Magnetic moments of ScVC2 (P63/mmc)

The starting structure is that of ScCrC2 (Pmmn), with Cr replaced by V.

Method
VASP relaxed the atoms and the lattice in PBE, with PBE PAW potentials (C, Sc_sv, V_pv), a 520 eV cutoff, Gaussian smearing of 0.1 eV and 8×3×5 k-points along the computed cell's own vectors. The spins are collinear and spin–orbit coupling is left out, so no moment has an orbital part. An atom's moment is the part within a sphere round it, so the atoms' moments needn't add up to the cell's.

Computing times, on virtual CPUs of a shared Intel Xeon server
Method | k-points | Work | Runs | Total CPU time
PBE (VASP) | 8×3×5 | 1 cell of 16 atoms, relaxed | 5 | 69 min
A total includes any relaxation, mostly from another method's geometry, and further runs for band edges, spin states, other properties or references, whose cells and meshes can differ.

The PBE formation energy is against the pure elements, each relaxed by the same method, and has no fitted corrections. In a test on known compounds, such values lay typically 0.05 eV per atom from measured enthalpies, and over 0.18 in one case of ten. It doesn't show whether the crystal is stable against other compounds.

Structure
The crystal is hexagonal (P63/mmc). Its 16-atom cell in fractional coordinates:
a, b, c = 3.292, 9.141, 5.701 Å; α, β, γ = 90°, 90°, 90°
C 0 0.4124 0.4167
C 0 0.5876 0.4167
C 0.5 0.0876 0.5833
C 0.5 0.9124 0.5833
C 0 0.9124 0.0833
C 0 0.0876 0.0833
C 0.5 0.5876 0.9167
C 0.5 0.4124 0.9167
Sc 0 0.75 0.75
Sc 0 0.25 0.75
Sc 0.5 0.75 0.25
Sc 0.5 0.25 0.25
V 0 0.5 0.0833
V 0.5 0 0.9167
V 0 0 0.4167
V 0.5 0.5 0.5833

Spin moments in μB, in the same order of atoms:
PBE: 0.00 0.00 0.00 0.00 0.00 0.00 0.00 0.00 0.00 0.00 0.00 0.00 0.00 0.00 0.00 0.00

Results
Property | Method and value
Net spin moment of the 16-atom cell | PBE gives 0.00 μB
Formation energy | PBE gives −0.527 eV/atom
Volume | PBE gives 10.72 Å³ per atom

In PBE the state given has no atom with a moment of 0.1 μB or more, and no gap or one of under 0.1 eV. Its spins started with sizes of 2.5 μB on V. The crystal was first relaxed from a start with parallel spins, and two other patterns of signs were then tried at that geometry. Both ended with much the same moments as the first. An order that wasn't tried may lie lower. The relaxation kept the symmetry of the atoms and their starting spins. Any distortions of under 0.02 Å were then averaged out. The crystal started in the space group Pmmn and ended in P63/mmc.